Relaxed structures: Ba4SbTe2Br

In Ba4SbTe2Br, every Sb atom was replaced by P, As or Bi. Each began in the structure of Ba4SbTe2Br, and the atoms and the lattice relaxed within its symmetry.

Ba4SbTe2Br (I4/mmm), relaxed in PBEsol (VASP):
{"group": "I4/mmm", "cell": {"a": 6.885, "c": 13.867}, "sites": [["Ba", "4c", 0, 0.5, 0], ["Ba", "4e", 0, 0, 0.2424], ["Br", "2b", 0, 0, 0.5], ["Sb", "2a", 0, 0, 0], ["Te", "4d", 0, 0.5, 0.25]]}

Ba4SbTe2Br (I4/mmm), relaxed in WC (GPAW):
{"group": "I4/mmm", "cell": {"a": 6.897, "c": 13.893}, "sites": [["Ba", "4c", 0, 0.5, 0], ["Ba", "4e", 0, 0, 0.2422], ["Br", "2b", 0, 0, 0.5], ["Sb", "2a", 0, 0, 0], ["Te", "4d", 0, 0.5, 0.25]]}

Ba4SbTe2Br (I4/mmm), relaxed in MS-B86bl (VASP):
{"group": "I4/mmm", "cell": {"a": 7.055, "c": 14.309}, "sites": [["Ba", "4c", 0, 0.5, 0], ["Ba", "4e", 0, 0, 0.2373], ["Br", "2b", 0, 0, 0.5], ["Sb", "2a", 0, 0, 0], ["Te", "4d", 0, 0.5, 0.25]]}

Ba4PTe2Br (I4/mmm), relaxed in PBEsol (VASP):
{"group": "I4/mmm", "cell": {"a": 6.74, "c": 13.794}, "sites": [["Ba", "4c", 0, 0.5, 0], ["Ba", "4e", 0, 0, 0.2241], ["Br", "2b", 0, 0, 0.5], ["P", "2a", 0, 0, 0], ["Te", "4d", 0, 0.5, 0.25]]}

Ba4PTe2Br (I4/mmm), relaxed in r2SCAN (VASP):
{"group": "I4/mmm", "cell": {"a": 6.85, "c": 14.033}, "sites": [["Ba", "4c", 0, 0.5, 0], ["Ba", "4e", 0, 0, 0.2224], ["Br", "2b", 0, 0, 0.5], ["P", "2a", 0, 0, 0], ["Te", "4d", 0, 0.5, 0.25]]}

Ba4PTe2Br (I4/mmm), relaxed in WC (GPAW):
{"group": "I4/mmm", "cell": {"a": 6.756, "c": 13.82}, "sites": [["Ba", "4c", 0, 0.5, 0], ["Ba", "4e", 0, 0, 0.2245], ["Br", "2b", 0, 0, 0.5], ["P", "2a", 0, 0, 0], ["Te", "4d", 0, 0.5, 0.25]]}

Ba4PTe2Br (I4/mmm), relaxed in MS-B86bl (VASP):
{"group": "I4/mmm", "cell": {"a": 6.899, "c": 14.225}, "sites": [["Ba", "4c", 0, 0.5, 0], ["Ba", "4e", 0, 0, 0.2191], ["Br", "2b", 0, 0, 0.5], ["P", "2a", 0, 0, 0], ["Te", "4d", 0, 0.5, 0.25]]}

Ba4AsTe2Br (I4/mmm), relaxed in PBEsol (VASP):
{"group": "I4/mmm", "cell": {"a": 6.78, "c": 13.802}, "sites": [["As", "2a", 0, 0, 0], ["Ba", "4c", 0, 0.5, 0], ["Ba", "4e", 0, 0, 0.2299], ["Br", "2b", 0, 0, 0.5], ["Te", "4d", 0, 0.5, 0.25]]}

Ba4AsTe2Br (I4/mmm), relaxed in r2SCAN (VASP):
{"group": "I4/mmm", "cell": {"a": 6.888, "c": 14.05}, "sites": [["As", "2a", 0, 0, 0], ["Ba", "4c", 0, 0.5, 0], ["Ba", "4e", 0, 0, 0.2276], ["Br", "2b", 0, 0, 0.5], ["Te", "4d", 0, 0.5, 0.25]]}

Ba4AsTe2Br (I4/mmm), relaxed in WC (GPAW):
{"group": "I4/mmm", "cell": {"a": 6.795, "c": 13.827}, "sites": [["As", "2a", 0, 0, 0], ["Ba", "4c", 0, 0.5, 0], ["Ba", "4e", 0, 0, 0.2301], ["Br", "2b", 0, 0, 0.5], ["Te", "4d", 0, 0.5, 0.25]]}

Ba4AsTe2Br (I4/mmm), relaxed in MS-B86bl (VASP):
{"group": "I4/mmm", "cell": {"a": 6.94, "c": 14.239}, "sites": [["As", "2a", 0, 0, 0], ["Ba", "4c", 0, 0.5, 0], ["Ba", "4e", 0, 0, 0.2246], ["Br", "2b", 0, 0, 0.5], ["Te", "4d", 0, 0.5, 0.25]]}

Ba4BiTe2Br (I4/mmm), relaxed in PBEsol (VASP):
{"group": "I4/mmm", "cell": {"a": 6.912, "c": 13.887}, "sites": [["Ba", "4c", 0, 0.5, 0], ["Ba", "4e", 0, 0, 0.2454], ["Bi", "2a", 0, 0, 0], ["Br", "2b", 0, 0, 0.5], ["Te", "4d", 0, 0.5, 0.25]]}

Ba4BiTe2Br (I4/mmm), relaxed in r2SCAN (VASP):
{"group": "I4/mmm", "cell": {"a": 7.029, "c": 14.151}, "sites": [["Ba", "4c", 0, 0.5, 0], ["Ba", "4e", 0, 0, 0.243], ["Bi", "2a", 0, 0, 0], ["Br", "2b", 0, 0, 0.5], ["Te", "4d", 0, 0.5, 0.25]]}

Ba4BiTe2Br (I4/mmm), relaxed in WC (GPAW):
{"group": "I4/mmm", "cell": {"a": 6.929, "c": 13.916}, "sites": [["Ba", "4c", 0, 0.5, 0], ["Ba", "4e", 0, 0, 0.2454], ["Bi", "2a", 0, 0, 0], ["Br", "2b", 0, 0, 0.5], ["Te", "4d", 0, 0.5, 0.25]]}

Ba4BiTe2Br (I4/mmm), relaxed in MS-B86bl (VASP):
{"group": "I4/mmm", "cell": {"a": 7.083, "c": 14.311}, "sites": [["Ba", "4c", 0, 0.5, 0], ["Ba", "4e", 0, 0, 0.2405], ["Bi", "2a", 0, 0, 0], ["Br", "2b", 0, 0, 0.5], ["Te", "4d", 0, 0.5, 0.25]]}

Ba4AsTe2Br (I4/mmm), held on the lattice of Ba4SbTe2Br, relaxed in HSE06 (VASP):
{"group": "I4/mmm", "cell": {"a": 6.984, "c": 14.125}, "sites": [["As", "2a", 0, 0, 0], ["Ba", "4c", 0, 0.5, 0], ["Ba", "4e", 0, 0, 0.2257], ["Br", "2b", 0, 0, 0.5], ["Te", "4d", 0, 0.5, 0.25]]}

Ba4AsTe2Br (I4/mmm), held on the lattice of Ba4SbTe2Br, relaxed in PBEsol (VASP):
{"group": "I4/mmm", "cell": {"a": 6.885, "c": 13.867}, "sites": [["As", "2a", 0, 0, 0], ["Ba", "4c", 0, 0.5, 0], ["Ba", "4e", 0, 0, 0.2292], ["Br", "2b", 0, 0, 0.5], ["Te", "4d", 0, 0.5, 0.25]]}

Ba4AsTe2Br (I4/mmm), held on the lattice of Ba4SbTe2Br, relaxed in r2SCAN (VASP):
{"group": "I4/mmm", "cell": {"a": 7.001, "c": 14.133}, "sites": [["As", "2a", 0, 0, 0], ["Ba", "4c", 0, 0.5, 0], ["Ba", "4e", 0, 0, 0.2267], ["Br", "2b", 0, 0, 0.5], ["Te", "4d", 0, 0.5, 0.25]]}

Ba4AsTe2Br (I4/mmm), held on the lattice of Ba4SbTe2Br, relaxed in WC (GPAW):
{"group": "I4/mmm", "cell": {"a": 6.897, "c": 13.892}, "sites": [["As", "2a", 0, 0, 0], ["Ba", "4c", 0, 0.5, 0], ["Ba", "4e", 0, 0, 0.2294], ["Br", "2b", 0, 0, 0.5], ["Te", "4d", 0, 0.5, 0.25]]}

Ba4AsTe2Br (I4/mmm), held on the lattice of Ba4SbTe2Br, relaxed in MS-B86bl (VASP):
{"group": "I4/mmm", "cell": {"a": 7.055, "c": 14.31}, "sites": [["As", "2a", 0, 0, 0], ["Ba", "4c", 0, 0.5, 0], ["Ba", "4e", 0, 0, 0.2238], ["Br", "2b", 0, 0, 0.5], ["Te", "4d", 0, 0.5, 0.25]]}
